NaLi3ZrSe4 (P-43m)

This crystal was built from NaAg3ZrSe4 (P-43m) by replacing Ag by Li.

We optimised the atoms and lattice with plane-wave r2SCAN in our DFT code, keeping the symmetry. We then ran the hybrid HSE06 (our DFT code) on the result. For comparison we relaxed it with PBEsol (our DFT code).

Computing times, on virtual CPUs of a shared AMD EPYC server
Method | k-points | One run
r2SCAN (our DFT code) | 4×4×4 | 24 s on 1 CPU
PBEsol (our DFT code) | 4×4×4 | 23 s on 1 CPU
r2SCAN0 (VASP) | 2×2×2 | not given
HSE06 (our DFT code) | 2×2×2 | 31 s on 1 CPU
One run is the wall time to compute the 9-atom cell from scratch, at fixed geometry with those k-points, plus any analysis of its bands, orbitals and charges, which differs between methods.

The crystal is cubic (P-43m). Its primitive cell in POSCAR format:
NaLi3ZrSe4
1.0
-4.4538 2.5714 3.6365
0 -5.1428 3.6365
4.4538 2.5714 3.6365
Na Se Zr Li
1 4 1 3
Direct
0 0 0
0.2703 0.2703 0.2703
0.2703 0.7297 0.7297
0.7297 0.7297 0.2703
0.7297 0.2703 0.7297
0.5 0.5 0.5
0 0.5 0.5
0.5 0 0.5
0.5 0.5 0

Band gap (eV): r2SCAN gives 3.15, HSE06 gives 3.67, PBEsol gives 2.74
Formation energy (eV/atom): r2SCAN gives −1.403, PBEsol gives −1.182
Volume per atom (Å³): r2SCAN gives 27.76, PBEsol gives 27.15
Mean static permittivity: r2SCAN gives 6.0, PBEsol gives 6.3
Bulk modulus (GPa): PBEsol gives 20
Harmonic-mean electron mass (m_e): r2SCAN gives 1.112, PBEsol gives 1.030

In r2SCAN the gap is indirect; the valence edge is mainly Se p; the conduction edge is mainly Zr d. r2SCAN0 typically makes a semiconductor's gap 0.7 eV too wide. The hybrid r2SCAN0 in the program VASP disagrees on the band gap, giving 4.62 eV. mBJ in the program VASP has no result, as it failed a test of convergence.

At 0 K, r2SCAN finds no imaginary vibration at the zone centre, though the machine-learned potential PET-OMat-S+D3(BJ) finds almost no stiffness against one strain.